Mo2WPt6Cu2Ni (Amm2)

Mo2WPt6Cu2Ni was derived from WPt2Cu (P4/mmm) by replacing 66.7% of the W by Mo in an ordered pattern, then replacing 33.3% of the Cu by Ni in an ordered pattern.

The geometry is from r2SCAN (our DFT code, 500 eV cutoff) under symmetry constraints. Values from the hybrid HSE06 (our DFT code) and the machine-learned potential MACE-MPA-0 follow a separate relaxation.

Computing times, on virtual CPUs of a shared AMD EPYC server
Method | k-points | One run
r2SCAN (our DFT code) | 8×8×4 | 3.3 min on 1 CPU
r2SCAN (VASP) | 8×8×4 | not given
OFR2 (VASP) | 8×8×4 | not given
r2SCAN+rVV10 (our DFT code) | 8×8×4 | 90 s on 2 CPUs
HSE06 (our DFT code) | 8×8×4 | 2.4 min on 12 CPUs
MACE-MPA-0 | n/a | under 1 s on 1 CPU
One run is the wall time to compute the 12-atom cell from scratch, at fixed geometry with those k-points, plus any analysis of its bands, orbitals and charges, which differs between methods.

The properties listed below are for a state with no moment on Ni. HSE06 tends to make a metal's bands too wide and its moments too large, so a GGA is often nearer to measurement. The density of states is a broadened average over interpolated bands, and can be 20% or more from the value at the Fermi level itself.

Formation energy (eV/atom): r2SCAN gives −0.259, HSE06 gives −0.273, MACE-MPA-0 gives −0.250
Volume per atom (Å³): r2SCAN gives 14.23, HSE06 gives 14.16, MACE-MPA-0 gives 14.70
Bulk modulus (GPa): MACE-MPA-0 gives 217
Density of states within 0.4 eV of E_F (states/eV per atom): r2SCAN gives 0.78, HSE06 gives 0.54

It has no band gap in r2SCAN, and the states at the Fermi level are mainly Pt d, Mo d and Ni d. It has none in HSE06 either.

At 0 K, MACE-MPA-0 finds no imaginary vibration in a supercell of 48 atoms. Its r2SCAN energy of mixing from Mo2WPt6Cu3 and Mo2WPt6Ni3 in the Cmmm structure is +6 meV/atom.

{"space_group": "Amm2 (No. 38)", "abc_angstrom": [7.502, 3.896, 11.687], "angles": [90, 90, 90], "sites": [["Ni", "2b", 0.5, 0, 0.0004], ["Cu", "2b", 0.5, 0, 0.3336], ["Cu", "2b", 0.5, 0, 0.6663], ["Mo", "2a", 0, 0, 0.999], ["Mo", "2a", 0, 0, 0.3338], ["W", "2a", 0, 0, 0.6669], ["Pt", "4c", 0.2585, 0, 0.5002], ["Pt", "4c", 0.2579, 0, 0.8345], ["Pt", "4c", 0.2567, 0, 0.1652]]}